Relaxed structures: Ta5MoN6

One point defect at a time was put into Ta5MoN6: Ta vacancy (site 1 of 3); Mo-on-Ta antisite (site 2 of 3). The perfect cell has 36 atoms. Its lattice was held, and the atoms relaxed.

A neutral Ta vacancy (site 1 of 3) in Ta5MoN6 (P-31m), 36-atom cell, relaxed in PBE (Quantum ESPRESSO):
{"group": "R32", "cell": {"a": 8.727, "c": 17.605}, "sites": [["Mo", "9e", 0, 0.3331, 0.5], ["N", "18f", 0.1035, 0.5523, 0.5828], ["N", "18f", 0.1096, 0.8881, 0.5844], ["N", "18f", 0.1099, 0.8889, 0.2482], ["Ta", "3b", 0, 0, 0.5], ["Ta", "6c", 0, 0, 0.1578], ["Ta", "6c", 0, 0, 0.3304], ["Ta", "9d", 0, 0.3302, 0], ["Ta", "9d", 0, 0.6653, 0], ["Ta", "9e", 0, 0.665, 0.5]]}

A neutral Mo-on-Ta antisite (site 2 of 3) in Ta5MoN6 (P-31m), 36-atom cell, relaxed in PBE (Quantum ESPRESSO):
{"group": "R-3m", "cell": {"a": 8.727, "c": 17.605}, "sites": [["Mo", "3a", 0, 0, 0], ["Mo", "3b", 0, 0, 0.5], ["Mo", "6c", 0, 0, 0.3339], ["N", "18h", 0.1084, 0.5542, 0.0826], ["N", "18h", 0.1092, 0.5546, 0.4165], ["N", "18h", 0.1097, 0.5549, 0.7501], ["Ta", "6c", 0, 0, 0.1667], ["Ta", "18f", 0, 0.3335, 0], ["Ta", "18g", 0, 0.3313, 0.5]]}
